Relaxed structures: InSe

In InSe, one In atom in 16 (site 2 of 2) was replaced by Rh, Re or Ir. All runs used one cell of 32 atoms, in which the atoms and the lattice relaxed.

Rh substituting for In (site 2 of 2) in InSe (P-6m2), 1 in 16, spin-polarized, relaxed in r2SCAN+D3(BJ) (our DFT code):
{"group": "P3m1", "cell": {"a": 8.044, "c": 16.583}, "sites": [["In", "1a", 0, 0, 0.5581], ["In", "1b", "1/3", "2/3", 0.0853], ["In", "1b", "1/3", "2/3", 0.9177], ["In", "3d", 0.0045, 0.5023, 0.5854], ["In", "3d", 0.0068, 0.5034, 0.4193], ["In", "3d", 0.3355, 0.1677, 0.9173], ["In", "3d", 0.3356, 0.1678, 0.0854], ["Rh", "1a", 0, 0, 0.3993], ["Se", "1b", "1/3", "2/3", 0.3388], ["Se", "1b", "1/3", "2/3", 0.6647], ["Se", "1c", "2/3", "1/3", 0.1638], ["Se", "1c", "2/3", "1/3", 0.839], ["Se", "3d", 0.1663, 0.3326, 0.1607], ["Se", "3d", 0.1664, 0.3328, 0.8422], ["Se", "3d", 0.3173, 0.1586, 0.6509], ["Se", "3d", 0.3206, 0.1603, 0.3501]]}

Rh substituting for In (site 2 of 2) in InSe (P-6m2), 1 in 16, spin-polarized, relaxed in rVV10 (our DFT code):
{"group": "P3m1", "cell": {"a": 8.221, "c": 16.493}, "sites": [["In", "1a", 0, 0, 0.5605], ["In", "1b", "1/3", "2/3", 0.0867], ["In", "1b", "1/3", "2/3", 0.9155], ["In", "3d", 0.0024, 0.5012, 0.5875], ["In", "3d", 0.0046, 0.5023, 0.4171], ["In", "3d", 0.3361, 0.168, 0.9152], ["In", "3d", 0.3363, 0.1681, 0.0873], ["Rh", "1a", 0, 0, 0.3983], ["Se", "1b", "1/3", "2/3", 0.3361], ["Se", "1b", "1/3", "2/3", 0.6673], ["Se", "1c", "2/3", "1/3", 0.1687], ["Se", "1c", "2/3", "1/3", 0.8343], ["Se", "3d", 0.1663, 0.3325, 0.8383], ["Se", "3d", 0.1664, 0.3329, 0.164], ["Se", "3d", 0.317, 0.1585, 0.346], ["Se", "3d", 0.318, 0.159, 0.6557]]}

Re substituting for In (site 2 of 2) in InSe (P-6m2), 1 in 16, spin-polarized, relaxed in r2SCAN+D3(BJ) (our DFT code):
{"group": "P3m1", "cell": {"a": 8.02, "c": 16.737}, "sites": [["In", "1a", 0, 0, 0.5608], ["In", "1b", "1/3", "2/3", 0.0836], ["In", "1b", "1/3", "2/3", 0.9178], ["In", "3d", 0.0027, 0.5013, 0.4214], ["In", "3d", 0.3347, 0.1673, 0.0839], ["In", "3d", 0.3349, 0.1674, 0.9175], ["In", "3d", 0.5011, 0.0021, 0.587], ["Re", "1a", 0, 0, 0.3994], ["Se", "1b", "1/3", "2/3", 0.3436], ["Se", "1b", "1/3", "2/3", 0.6609], ["Se", "1c", "2/3", "1/3", 0.1616], ["Se", "1c", "2/3", "1/3", 0.8404], ["Se", "3d", 0.1666, 0.3331, 0.8424], ["Se", "3d", 0.1667, 0.3333, 0.1593], ["Se", "3d", 0.3157, 0.1578, 0.3446], ["Se", "3d", 0.318, 0.159, 0.6545]]}

Re substituting for In (site 2 of 2) in InSe (P-6m2), 1 in 16, spin-polarized, relaxed in rVV10 (our DFT code) (doubtful):
{"group": "P3m1", "cell": {"a": 8.238, "c": 16.596}, "sites": [["In", "1a", 0, 0, 0.5607], ["In", "1b", "1/3", "2/3", 0.085], ["In", "1b", "1/3", "2/3", 0.9148], ["In", "3d", 0.006, 0.503, 0.4206], ["In", "3d", 0.3354, 0.1677, 0.0857], ["In", "3d", 0.3354, 0.1677, 0.9145], ["In", "3d", 0.5004, 0.0008, 0.5913], ["Re", "1a", 0, 0, 0.3946], ["Se", "1b", "1/3", "2/3", 0.339], ["Se", "1b", "1/3", "2/3", 0.6675], ["Se", "1c", "2/3", "1/3", 0.166], ["Se", "1c", "2/3", "1/3", 0.8354], ["Se", "3d", 0.1664, 0.3328, 0.8383], ["Se", "3d", 0.1668, 0.3336, 0.1621], ["Se", "3d", 0.3118, 0.1559, 0.342], ["Se", "3d", 0.3159, 0.158, 0.6578]]}

Re substituting for In (site 2 of 2) in InSe (P-6m2), 1 in 16, spin-polarized, relaxed in HSE06+D3(BJ) (our DFT code) (doubtful):
{"group": "P3m1", "cell": {"a": 7.938, "c": 16.265}, "sites": [["In", "1a", 0, 0, 0.5608], ["In", "1b", "1/3", "2/3", 0.0854], ["In", "1b", "1/3", "2/3", 0.9161], ["In", "3d", 0.0059, 0.5029, 0.4202], ["In", "3d", 0.3354, 0.1677, 0.0857], ["In", "3d", 0.3355, 0.1678, 0.9158], ["In", "3d", 0.5003, 0.0006, 0.589], ["Re", "1a", 0, 0, 0.3956], ["Se", "1b", "1/3", "2/3", 0.3381], ["Se", "1b", "1/3", "2/3", 0.6661], ["Se", "1c", "2/3", "1/3", 0.1661], ["Se", "1c", "2/3", "1/3", 0.8358], ["Se", "3d", 0.1665, 0.333, 0.8388], ["Se", "3d", 0.1666, 0.3331, 0.1631], ["Se", "3d", 0.3167, 0.1584, 0.6574], ["Se", "3d", 0.3192, 0.1596, 0.3421]]}

Ir substituting for In (site 2 of 2) in InSe (P-6m2), 1 in 16, relaxed in r2SCAN+D3(BJ) (our DFT code):
{"group": "P3m1", "cell": {"a": 8.045, "c": 16.596}, "sites": [["In", "1a", 0, 0, 0.5566], ["In", "1b", "1/3", "2/3", 0.0851], ["In", "1b", "1/3", "2/3", 0.9177], ["In", "3d", 0.0046, 0.5023, 0.5859], ["In", "3d", 0.0083, 0.5041, 0.42], ["In", "3d", 0.3356, 0.1678, 0.9174], ["In", "3d", 0.3357, 0.1679, 0.0853], ["Ir", "1a", 0, 0, 0.3983], ["Se", "1b", "1/3", "2/3", 0.3385], ["Se", "1b", "1/3", "2/3", 0.6652], ["Se", "1c", "2/3", "1/3", 0.1639], ["Se", "1c", "2/3", "1/3", 0.8391], ["Se", "3d", 0.1664, 0.3327, 0.8423], ["Se", "3d", 0.1664, 0.3327, 0.1605], ["Se", "3d", 0.316, 0.158, 0.6504], ["Se", "3d", 0.3201, 0.1601, 0.3501]]}

Ir substituting for In (site 2 of 2) in InSe (P-6m2), 1 in 16, relaxed in rVV10 (our DFT code):
{"group": "P3m1", "cell": {"a": 8.237, "c": 16.482}, "sites": [["In", "1a", 0, 0, 0.5596], ["In", "1b", "1/3", "2/3", 0.0864], ["In", "1b", "1/3", "2/3", 0.915], ["In", "3d", 0.0028, 0.5014, 0.5887], ["In", "3d", 0.0065, 0.5033, 0.418], ["In", "3d", 0.3359, 0.168, 0.9149], ["In", "3d", 0.3361, 0.168, 0.0873], ["Ir", "1a", 0, 0, 0.3965], ["Se", "1b", "1/3", "2/3", 0.3358], ["Se", "1b", "1/3", "2/3", 0.6682], ["Se", "1c", "2/3", "1/3", 0.1689], ["Se", "1c", "2/3", "1/3", 0.8345], ["Se", "3d", 0.1662, 0.3324, 0.8383], ["Se", "3d", 0.1666, 0.3332, 0.1639], ["Se", "3d", 0.3152, 0.1576, 0.3451], ["Se", "3d", 0.3166, 0.1583, 0.6554]]}

Ir substituting for In (site 2 of 2) in InSe (P-6m2), 1 in 16, relaxed in vdW-DF3-opt2 (Quantum ESPRESSO):
{"group": "P3m1", "cell": {"a": 8.096, "c": 16.435}, "sites": [["In", "1a", 0, 0, 0.5572], ["In", "1b", "1/3", "2/3", 0.0861], ["In", "1b", "1/3", "2/3", 0.9165], ["In", "3d", 0.0031, 0.5016, 0.5874], ["In", "3d", 0.0064, 0.5032, 0.4187], ["In", "3d", 0.3361, 0.1681, 0.9161], ["In", "3d", 0.3362, 0.1681, 0.0865], ["Ir", "1a", 0, 0, 0.3968], ["Se", "1b", "1/3", "2/3", 0.3364], ["Se", "1b", "1/3", "2/3", 0.6677], ["Se", "1c", "2/3", "1/3", 0.168], ["Se", "1c", "2/3", "1/3", 0.8352], ["Se", "3d", 0.1663, 0.3327, 0.8391], ["Se", "3d", 0.1664, 0.3329, 0.1636], ["Se", "3d", 0.3156, 0.1578, 0.6542], ["Se", "3d", 0.3177, 0.1589, 0.3463]]}
